Relaxed structures: Zr3TiO8

In Zr3TiO8, every O atom was replaced by S or Se. Each began in the structure of Zr3TiO8, and the atoms and the lattice relaxed within its symmetry.

Zr3TiS8 (Pmm2), relaxed in PBEsol (VASP):
{"group": "Pmm2", "cell": {"a": 3.575, "b": 9.964, "c": 7.759}, "sites": [["S", "1a", 0, 0, 0.4133], ["S", "1a", 0, 0, 0.8366], ["S", "1b", 0, 0.5, 0.3763], ["S", "1b", 0, 0.5, 0.8392], ["S", "2h", 0.5, 0.2446, 0.6512], ["S", "2h", 0.5, 0.2453, 0.1166], ["Ti", "1c", 0.5, 0, 0.5983], ["Zr", "1d", 0.5, 0.5, 0.5837], ["Zr", "2g", 0, 0.2487, 0.9086]]}
